Relaxed structures: CaAgZnSi2

One point defect at a time was put into CaAgZnSi2: Si-on-Zn antisite; Ag vacancy; Ag interstitial. The perfect cell has 25 atoms. Its lattice was held, and the atoms relaxed.

A neutral Si-on-Zn antisite in CaAgZnSi2 (I-4m2), 25-atom cell, relaxed in r2SCAN:
{"group": "I-4", "cell": {"a": 9.36, "c": 10.497}, "sites": [["Ag", "2b", 0, 0, 0.5], ["Ag", "8g", 0.1036, 0.6942, 0.9981], ["Ca", "2d", 0, 0.5, 0.75], ["Ca", "8g", 0.1014, 0.2036, 0.2507], ["Si", "2a", 0, 0, 0], ["Si", "4f", 0, 0.5, 0.1396], ["Si", "8g", 0.096, 0.1975, 0.6434], ["Si", "8g", 0.0984, 0.1973, 0.8651], ["Zn", "8g", 0.1011, 0.7022, 0.4973]]}

A neutral Si-on-Zn antisite in CaAgZnSi2 (I-4m2), 25-atom cell, relaxed in PBEsol:
{"group": "I-4", "cell": {"a": 9.271, "c": 10.43}, "sites": [["Ag", "2b", 0, 0, 0.5], ["Ag", "8g", 0.1031, 0.6955, 0.9985], ["Ca", "2d", 0, 0.5, 0.75], ["Ca", "8g", 0.1011, 0.203, 0.2506], ["Si", "2a", 0, 0, 0], ["Si", "4f", 0, 0.5, 0.1391], ["Si", "8g", 0.0963, 0.1978, 0.6421], ["Si", "8g", 0.0989, 0.1987, 0.8647], ["Zn", "8g", 0.1009, 0.7019, 0.4974]]}

A neutral Ag vacancy in CaAgZnSi2 (I-4m2), 25-atom cell, relaxed in r2SCAN:
{"group": "I-4", "cell": {"a": 9.36, "c": 10.497}, "sites": [["Ag", "8g", 0.1006, 0.2005, 0.2489], ["Ca", "2a", 0, 0, 0], ["Ca", "8g", 0.1006, 0.6993, 0.502], ["Si", "4e", 0, 0, 0.3893], ["Si", "8g", 0.0954, 0.6908, 0.8865], ["Si", "8g", 0.1, 0.7016, 0.1083], ["Zn", "2c", 0, 0.5, 0.25], ["Zn", "8g", 0.0974, 0.206, 0.749]]}

A neutral Ag vacancy in CaAgZnSi2 (I-4m2), 25-atom cell, relaxed in PBEsol:
{"group": "I-4", "cell": {"a": 9.271, "c": 10.43}, "sites": [["Ag", "8g", 0.1025, 0.2002, 0.2486], ["Ca", "2a", 0, 0, 0], ["Ca", "8g", 0.1014, 0.7007, 0.5006], ["Si", "4e", 0, 0, 0.3883], ["Si", "8g", 0.0931, 0.6863, 0.8847], ["Si", "8g", 0.0991, 0.7016, 0.1085], ["Zn", "2c", 0, 0.5, 0.25], ["Zn", "8g", 0.098, 0.2047, 0.7495]]}

A neutral Ag interstitial in CaAgZnSi2 (I-4m2), 25-atom cell, relaxed in r2SCAN:
26
Lattice="-2.0929 -6.2787 -5.2487 -6.2787 2.0929 -5.2487 6.2787 -2.0929 -5.2487" pbc="T T T"
Zn -2.098 -4.193 -13.113
Ag 0.01 -6.249 -13.02
Ca -4.187 -4.194 -10.465
Ca 0 0 -10.459
Ca -0.494 -4.142 -10.417
Si 2.118 -6.365 -9.304
Si -6.248 -2.155 -9.313
Si -2.123 -2.031 -9.313
Si 2.068 -2.007 -9.304
Zn -4.186 -2.093 -8.02
Zn 0.018 -6.221 -7.925
Zn 0.005 -2.086 -7.864
Ag -2.113 -4.152 -7.795
Ag 2.093 -4.186 -7.844
Ag -2.103 -0.03 -7.772
Si -4.175 -4.372 -6.39
Si 0.035 -4.22 -6.402
Si 4.151 -4.152 -6.402
Si 0 0 -6.379
Si -4.196 0.187 -6.39
Ag -4.186 -2.093 -5.442
Ca -1.599 -2.137 -5.168
Ca 2.094 -2.085 -5.217
Si 0 0 -4.032
Zn -2.111 -0.058 -2.676
Ag 0.02 -2.127 -2.546

A neutral Ag interstitial in CaAgZnSi2 (I-4m2), 25-atom cell, relaxed in PBEsol:
26
Lattice="-2.0731 -6.2194 -5.2151 -6.2194 2.0731 -5.2151 6.2194 -2.0731 -5.2151" pbc="T T T"
Zn -2.075 -4.15 -13.024
Ag 0.012 -6.188 -12.933
Ca -4.146 -4.152 -10.394
Ca 0 0 -10.389
Ca -0.492 -4.101 -10.349
Si 2.104 -6.314 -9.239
Si -6.192 -2.135 -9.248
Si -2.101 -2.011 -9.248
Si 2.042 -1.979 -9.239
Zn -4.146 -2.073 -7.964
Zn 0.021 -6.156 -7.884
Ag 2.073 -4.146 -7.806
Zn 0.002 -2.07 -7.809
Ag -2.089 -4.109 -7.746
Ag -2.085 -0.031 -7.718
Si -4.132 -4.345 -6.356
Si 0.039 -4.181 -6.364
Si 4.108 -4.112 -6.364
Si -4.161 0.198 -6.356
Si 0 0 -6.34
Ag -4.146 -2.073 -5.411
Ca 2.073 -2.067 -5.179
Ca -1.581 -2.119 -5.134
Si 0 0 -3.997
Zn -2.094 -0.064 -2.669
Ag 0.016 -2.11 -2.531
